Relaxed structures: MgH2

One point defect at a time was put into MgH2: H vacancy; Mg vacancy; Li interstitial. The perfect cell has 24 atoms. Its lattice was held, and the atoms relaxed.

A neutral H vacancy in MgH2 (Pbcn), 24-atom cell, spin-polarized, relaxed in r2SCAN (VASP):
23
Lattice="-4.4628 0 -4.8915 4.4628 0 -4.8915 4.4628 -5.3881 0" pbc="T T T"
H 3.45 -3.292 -7.74
H 1.023 -2.106 -6.952
H 5.677 -4.803 -6.942
Mg 0.004 -3.583 -6.116
Mg 4.448 -3.603 -6.121
Mg -2.232 -0.909 -6.106
Mg 2.235 -0.897 -6.11
H 3.251 -4.812 -5.281
H 7.725 -4.802 -5.276
H -1.018 -2.114 -5.27
H 3.437 -2.112 -5.289
H 1.026 -3.283 -4.499
H 5.462 -3.27 -4.505
H -3.252 -0.589 -4.501
H 1.217 -0.583 -4.497
Mg 2.231 -4.495 -3.665
Mg 6.677 -4.456 -3.689
Mg 0.015 -1.798 -3.662
Mg 4.441 -1.778 -3.668
H 3.436 -3.274 -2.834
H -1.207 -0.59 -2.835
H 5.704 -4.804 -2.061
H 1.016 -2.116 -2.046

A neutral H vacancy in MgH2 (Pbcn), 24-atom cell, spin-polarized, relaxed in PBE (VASP):
23
Lattice="-4.4963 0 -4.9191 4.4963 0 -4.9191 4.4963 -5.4321 0" pbc="T T T"
H 3.476 -3.318 -7.786
H 5.717 -4.845 -6.982
H 1.03 -2.125 -6.99
Mg 0.005 -3.62 -6.15
Mg 4.48 -3.638 -6.156
Mg -2.251 -0.921 -6.137
Mg 2.251 -0.91 -6.144
H 3.276 -4.852 -5.311
H 7.785 -4.845 -5.304
H -1.025 -2.132 -5.303
H 3.461 -2.129 -5.317
H 1.034 -3.308 -4.524
H 5.504 -3.294 -4.532
H -3.281 -0.59 -4.526
H 1.225 -0.585 -4.521
Mg 2.247 -4.525 -3.684
Mg 6.726 -4.484 -3.712
Mg 0.015 -1.806 -3.684
Mg 4.477 -1.79 -3.688
H -1.215 -0.593 -2.852
H 3.461 -3.298 -2.849
H 5.751 -4.846 -2.073
H 1.027 -2.135 -2.06

A neutral Mg vacancy in MgH2 (Pbcn), 24-atom cell, relaxed in r2SCAN (VASP):
23
Lattice="-4.4628 0 -4.8915 4.4628 0 -4.8915 4.4628 -5.3881 0" pbc="T T T"
H -1.238 -0.503 -7.949
H 3.44 -3.178 -7.811
H 5.582 -4.73 -7.061
H 0.804 -2.121 -7.014
Mg 2.082 -0.918 -6.248
Mg 4.221 -3.85 -6.113
H 7.513 -4.689 -5.486
H 3.34 -2.145 -5.494
H 3.159 -4.997 -5.277
H 0.744 -3.18 -4.68
H 1.092 -0.59 -4.669
H 5.391 -3.299 -4.631
H -3.516 -0.544 -4.631
Mg 2.007 -4.612 -3.899
Mg 6.656 -4.536 -3.755
Mg 4.31 -1.77 -3.816
Mg -0.057 -1.655 -3.713
H 3.222 -3.309 -2.998
H -1.354 -0.618 -2.927
H 5.499 -4.912 -2.366
H 1.465 -2.157 -2.176
H 1.129 -1.579 -1.811
Mg 4.413 -3.809 -1.51

A neutral Mg vacancy in MgH2 (Pbcn), 24-atom cell, relaxed in PBE (VASP):
23
Lattice="-4.4963 0 -4.9191 4.4963 0 -4.9191 4.4963 -5.4321 0" pbc="T T T"
H -1.247 -0.503 -7.987
H 3.469 -3.202 -7.848
H 5.626 -4.766 -7.099
H 0.816 -2.143 -7.059
Mg 2.098 -0.934 -6.285
Mg 4.252 -3.889 -6.138
H 7.564 -4.725 -5.52
H 3.362 -2.161 -5.522
H 3.165 -5.035 -5.317
H 5.428 -3.329 -4.651
H 0.744 -3.204 -4.712
H 1.085 -0.593 -4.701
H -3.543 -0.545 -4.666
Mg 2.017 -4.643 -3.925
Mg 6.708 -4.568 -3.774
Mg 4.343 -1.773 -3.838
Mg -0.054 -1.675 -3.73
H 3.246 -3.337 -3.017
H -1.359 -0.622 -2.947
H 5.545 -4.967 -2.376
H 1.489 -2.173 -2.178
H 1.154 -1.581 -1.816
Mg 4.447 -3.852 -1.527

A neutral Li interstitial in MgH2 (Pbcn), 24-atom cell, relaxed in r2SCAN (VASP):
25
Lattice="-4.4628 0 -4.8915 4.4628 0 -4.8915 4.4628 -5.3881 0" pbc="T T T"
H -1.215 -0.606 -7.713
H 3.428 -3.321 -7.604
H 5.668 -4.855 -7.011
H 1.056 -2.145 -6.889
Mg -0.253 -3.594 -6.134
Mg 4.716 -3.594 -6.095
Li 2.231 -3.371 -6.114
Mg -2.231 -0.906 -6.114
Mg 2.231 -0.794 -6.114
H 3.241 -4.695 -5.343
H 3.407 -2.145 -5.34
H 7.72 -4.855 -5.218
H -1.066 -2.11 -5.235
H 1.035 -3.321 -4.625
H 5.551 -3.254 -4.461
H -3.247 -0.606 -4.516
H 1.151 -0.546 -4.527
Mg 2.229 -4.549 -3.673
Mg 6.696 -4.549 -3.664
Mg 0 -1.813 -3.669
Mg 4.463 -1.794 -3.669
H 3.374 -3.254 -2.876
H -1.151 -0.546 -2.811
H 1.066 -2.11 -2.102
H 5.685 -4.695 -1.994

A neutral Li interstitial in MgH2 (Pbcn), 24-atom cell, relaxed in PBE (VASP):
25
Lattice="-4.4963 0 -4.9191 4.4963 0 -4.9191 4.4963 -5.4321 0" pbc="T T T"
H -1.225 -0.61 -7.757
H 3.454 -3.347 -7.65
H 5.702 -4.905 -7.054
H 1.061 -2.162 -6.925
Mg -0.262 -3.627 -6.173
Mg 4.758 -3.627 -6.125
Li 2.248 -3.397 -6.149
Mg -2.248 -0.919 -6.149
Mg 2.248 -0.805 -6.149
H 3.268 -4.733 -5.377
H 3.435 -2.162 -5.373
H -1.076 -2.13 -5.265
H 7.787 -4.905 -5.244
H 1.042 -3.347 -4.648
H 1.155 -0.546 -4.553
H 5.598 -3.276 -4.482
H -3.271 -0.61 -4.541
Mg 2.245 -4.582 -3.695
Mg 6.747 -4.582 -3.684
Mg 0 -1.824 -3.689
Mg 4.496 -1.801 -3.689
H 3.394 -3.276 -2.896
H -1.155 -0.546 -2.825
H 1.076 -2.13 -2.114
H 5.724 -4.733 -2.001
